Relaxed structures: InGa2Al3Sb6

Films of InGa2Al3Sb6 with (100) faces were cut to different thicknesses. Each has the bulk's composition, and bare surfaces. Indices refer to the conventional cell of the ordered crystal (C2). On the tetragonal axes of the simpler crystal in which In and Ga aren't told apart, (100) is of the type {112}. The in-plane lattice was held at the bulk's, and all atoms relaxed.

The (100) surface of InGa2Al3Sb6 (C2), 6.7 Å film, relaxed in PBE (VASP):
12
Lattice="8.9019 0 0 0 6.2859 0 0 0 17.6336" pbc="T T F"
Sb 4.45 4.617 6.199
Sb 0.023 4.8 6.379
Ga 2.226 3.396 7.062
Al 6.697 3.438 7.078
Sb 2.162 1.38 8.842
Sb 6.776 1.38 8.792
In 4.469 5.905 8.817
Al 0.018 5.977 8.817
Al 2.241 3.438 10.555
Ga 6.712 3.396 10.572
Sb 0.013 4.8 11.254
Sb 4.489 4.617 11.434

The (100) surface of InGa2Al3Sb6 (C2), 13.3 Å film, relaxed in PBE (VASP):
24
Lattice="8.9019 0 0 0 6.2859 0 0 0 24.3008" pbc="T T F"
Sb 4.459 4.646 6.155
Sb 0.016 4.881 6.375
Ga 2.216 3.512 7.103
Al 6.708 3.542 7.132
In 4.473 6.119 8.641
Al 0.016 6.171 8.752
Sb 2.169 1.509 8.87
Sb 6.772 1.512 8.864
Sb 0.015 4.624 11.001
Al 2.233 3.043 11.104
Ga 6.718 3.036 11.106
Sb 4.484 4.548 11.057
Sb 2.243 1.405 13.244
Ga 0.009 6.179 13.195
Al 4.494 6.186 13.197
Sb 6.712 1.481 13.3
Sb 4.558 4.652 15.431
Sb 8.856 4.655 15.437
Al 6.711 3.028 15.548
In 2.253 2.976 15.66
Al 0.019 0.399 17.169
Ga 4.511 0.369 17.198
Sb 6.71 1.738 17.926
Sb 2.268 1.503 18.145

The (100) surface of InGa2Al3Sb6 (C2), 20.0 Å film, relaxed in PBE (VASP):
36
Lattice="8.9019 0 0 0 6.2859 0 0 0 30.968" pbc="T T F"
Sb 4.458 4.691 6.168
Sb 0.011 4.919 6.383
Ga 2.213 3.548 7.093
Al 6.704 3.574 7.133
In 4.471 6.149 8.666
Sb 2.166 1.541 8.847
Al 0.014 6.201 8.767
Sb 6.77 1.542 8.859
Sb 0.014 4.664 11.025
Al 2.229 3.077 11.072
Ga 6.719 3.078 11.087
Sb 4.482 4.581 11.085
Sb 2.24 1.407 13.178
Al 4.507 6.219 13.235
Ga 8.893 6.208 13.236
Sb 6.711 1.517 13.275
In 2.257 3.063 15.484
Al 6.708 3.097 15.484
Sb 4.561 4.719 15.483
Sb 8.856 4.719 15.485
Sb 6.706 1.517 17.693
Al 0.008 6.219 17.733
Ga 4.524 6.208 17.732
Sb 2.275 1.407 17.79
Al 2.286 3.077 19.896
Ga 6.698 3.078 19.881
Sb 0.033 4.581 19.883
Sb 4.501 4.664 19.943
Sb 2.349 1.541 22.121
Sb 6.646 1.542 22.109
Al 4.501 6.201 22.201
In 0.044 6.149 22.302
Al 6.713 3.574 23.835
Ga 2.302 3.548 23.875
Sb 4.504 4.919 24.585
Sb 0.057 4.691 24.8
